Relaxed structures: AgTlTe

In AgTlTe, every Ag atom was replaced by K, Rb, In or Hg. Each began in the structure of AgTlTe, and the atoms and the lattice relaxed within its symmetry.

AgTlTe (Pnma), relaxed in PBEsol:
{"group": "Pnma", "cell": {"a": 8.581, "b": 4.829, "c": 7.768}, "sites": [["Ag", "4c", 0.1672, 0.25, 0.5895], ["Te", "4c", 0.1808, 0.75, 0.403], ["Tl", "4c", 0.0198, 0.75, 0.8247]]}

InTlTe (Pnma), unstable to distortion according to a learned potential, relaxed in PBEsol:
{"group": "Pnma", "cell": {"a": 6.652, "b": 5.599, "c": 9.458}, "sites": [["In", "4c", 0.2499, 0.75, 0.0814], ["Te", "4c", 0.2497, 0.75, 0.4161], ["Tl", "4c", 0.0017, 0.25, 0.2501]]}

InTlTe (Pnma), held on the lattice of AgTlTe, relaxed in PBEsol:
{"group": "Pnma", "cell": {"a": 8.554, "b": 4.834, "c": 7.783}, "sites": [["In", "4c", 0.0927, 0.25, 0.487], ["Te", "4c", 0.2367, 0.75, 0.2887], ["Tl", "4c", 0.0143, 0.75, 0.8741]]}
